Relaxed structures: Sr3MgP

One point defect at a time was put into Sr3MgP: Mg vacancy; Sr vacancy; Mg-on-Sr antisite. The perfect cell has 40 atoms. Its lattice was held, and the atoms relaxed.

Sr3MgP (Pm-3m), relaxed in r2SCAN:
{"group": "Pm-3m", "cell": {"a": 5.919}, "sites": [["Mg", "1a", 0, 0, 0], ["P", "1b", 0.5, 0.5, 0.5], ["Sr", "3c", 0, 0.5, 0.5]]}

Sr3MgP (Pm-3m), relaxed in PBEsol:
{"group": "Pm-3m", "cell": {"a": 5.843}, "sites": [["Mg", "1a", 0, 0, 0], ["P", "1b", 0.5, 0.5, 0.5], ["Sr", "3c", 0, 0.5, 0.5]]}

A neutral Mg vacancy in Sr3MgP (Pm-3m), 40-atom cell, relaxed in r2SCAN:
{"group": "Pm-3m", "cell": {"a": 11.838}, "sites": [["Mg", "1b", 0.5, 0.5, 0.5], ["Mg", "3c", 0, 0.5, 0.5], ["Mg", "3d", 0, 0, 0.5], ["P", "8g", 0.2489, 0.2489, 0.2489], ["Sr", "12i", 0, 0.2582, 0.2582], ["Sr", "12j", 0.2523, 0.2523, 0.5]]}

A neutral Mg vacancy in Sr3MgP (Pm-3m), 40-atom cell, relaxed in PBEsol:
{"group": "Pm-3m", "cell": {"a": 11.687}, "sites": [["Mg", "1b", 0.5, 0.5, 0.5], ["Mg", "3c", 0, 0.5, 0.5], ["Mg", "3d", 0, 0, 0.5], ["P", "8g", 0.2487, 0.2487, 0.2487], ["Sr", "12i", 0, 0.2594, 0.2594], ["Sr", "12j", 0.2533, 0.2533, 0.5]]}

A neutral Sr vacancy in Sr3MgP (Pm-3m), 40-atom cell, relaxed in r2SCAN:
{"group": "P4/mmm", "cell": {"a": 11.838, "c": 11.838}, "sites": [["Mg", "4j", 0.2648, 0.2648, 0], ["Mg", "4k", 0.2532, 0.2532, 0.5], ["P", "2g", 0, 0, 0.2533], ["P", "2h", 0.5, 0.5, 0.2504], ["P", "4i", 0, 0.5, 0.2501], ["Sr", "1b", 0, 0, 0.5], ["Sr", "1c", 0.5, 0.5, 0], ["Sr", "1d", 0.5, 0.5, 0.5], ["Sr", "2e", 0, 0.5, 0.5], ["Sr", "2f", 0, 0.5, 0], ["Sr", "8s", 0, 0.2459, 0.2315], ["Sr", "8t", 0.2491, 0.5, 0.2497]]}

A neutral Sr vacancy in Sr3MgP (Pm-3m), 40-atom cell, relaxed in PBEsol:
{"group": "P4/mmm", "cell": {"a": 11.687, "c": 11.687}, "sites": [["Mg", "4j", 0.2657, 0.2657, 0], ["Mg", "4k", 0.2532, 0.2532, 0.5], ["P", "2g", 0, 0, 0.2525], ["P", "2h", 0.5, 0.5, 0.2505], ["P", "4i", 0, 0.5, 0.2502], ["Sr", "1b", 0, 0, 0.5], ["Sr", "1c", 0.5, 0.5, 0], ["Sr", "1d", 0.5, 0.5, 0.5], ["Sr", "2e", 0, 0.5, 0.5], ["Sr", "2f", 0, 0.5, 0], ["Sr", "8s", 0, 0.2459, 0.2297], ["Sr", "8t", 0.2491, 0.5, 0.25]]}

A neutral Mg-on-Sr antisite in Sr3MgP (Pm-3m), 40-atom cell, relaxed in r2SCAN:
{"group": "P4/mmm", "cell": {"a": 11.838, "c": 11.838}, "sites": [["Mg", "1a", 0, 0, 0], ["Mg", "4j", 0.2524, 0.2524, 0], ["Mg", "4k", 0.2461, 0.2461, 0.5], ["P", "2g", 0, 0, 0.225], ["P", "2h", 0.5, 0.5, 0.2499], ["P", "4i", 0, 0.5, 0.2498], ["Sr", "1b", 0, 0, 0.5], ["Sr", "1c", 0.5, 0.5, 0], ["Sr", "1d", 0.5, 0.5, 0.5], ["Sr", "2e", 0, 0.5, 0.5], ["Sr", "2f", 0, 0.5, 0], ["Sr", "8s", 0, 0.2489, 0.2345], ["Sr", "8t", 0.2499, 0.5, 0.2506]]}

A neutral Mg-on-Sr antisite in Sr3MgP (Pm-3m), 40-atom cell, relaxed in PBEsol:
{"group": "P4/mmm", "cell": {"a": 11.687, "c": 11.687}, "sites": [["Mg", "1a", 0, 0, 0], ["Mg", "4j", 0.2519, 0.2519, 0], ["Mg", "4k", 0.2468, 0.2468, 0.5], ["P", "2g", 0, 0, 0.2289], ["P", "2h", 0.5, 0.5, 0.25], ["P", "4i", 0, 0.5, 0.2499], ["Sr", "1b", 0, 0, 0.5], ["Sr", "1c", 0.5, 0.5, 0], ["Sr", "1d", 0.5, 0.5, 0.5], ["Sr", "2e", 0, 0.5, 0.5], ["Sr", "2f", 0, 0.5, 0], ["Sr", "8s", 0, 0.2488, 0.2334], ["Sr", "8t", 0.2498, 0.5, 0.2502]]}
